Monoclinic YSc4Al2InN8 from first principles

This crystal was built from YSc4In3N8 (Pm; itself made from ScN by substitution) by replacing 66.7% of the In by Al in an ordered pattern.

Method
PBEsol: plane-wave DFT (VASP), gave the structure
HSE06: hybrid DFT (VASP), at the PBEsol geometry
SevenNet-l3i5: machine-learned potential, relaxed for itself

Computing times, on virtual CPUs of a shared server
Method | k-points | One run
PBEsol (VASP) | 5×8×2 | 3.5 min on 4 CPUs
r2SCAN+rVV10 (VASP) | 5×8×2 | 7.7 min on 8 CPUs
HSE06 (VASP) | 3×4×1 | 15 min on 6 CPUs
SevenNet-l3i5 | n/a | 1.3 s on 1 CPU
One run is the wall time to compute the 16-atom cell from scratch, at fixed geometry with those k-points, plus any analysis of its bands, orbitals and charges, which differs between methods.

Structure
The crystal is monoclinic (Pm). Its primitive cell in POSCAR format:
YSc4Al2InN8
1.0
5.4804 0 0.0073
0 3.1476 0
-1.7009 0 10.2886
N Sc Y Al In
8 4 1 2 1
Direct
0.3753 0 0.1292
0.1094 0 0.3708
0.8772 0 0.6345
0.6391 0 0.8607
0.8726 0.5 0.133
0.6409 0.5 0.3606
0.368 0.5 0.6315
0.1028 0.5 0.8727
0.9881 0 0.9996
0.2499 0 0.7542
0.2477 0.5 0.2448
0.0037 0.5 0.5027
0.5048 0 0.4981
0.7615 0 0.2549
0.7593 0.5 0.752
0.4997 0.5 0.0007

Stability
At 0 K, SevenNet-l3i5 finds no imaginary vibration in a supercell of 32 atoms. Its PBEsol energy of mixing from YSc4In3N8 and YSc4Al3N8 in the Pm structure is +9 meV/atom.

Properties
Property | Method and value
Band gap (eV) | PBEsol gives 0.68, HSE06 gives 1.85
Formation energy (eV/atom) | PBEsol gives −1.483, SevenNet-l3i5 gives −1.355
Volume per atom (Å³) | PBEsol gives 11.10, SevenNet-l3i5 gives 11.48
Bulk modulus (GPa) | SevenNet-l3i5 gives 152
Harmonic-mean electron mass (m_e) | PBEsol gives 0.331
Harmonic-mean hole mass (m_e) | PBEsol gives 0.51

In PBEsol the gap is direct; the valence edge is mainly N p; the conduction edge is mainly Sc d and Y d.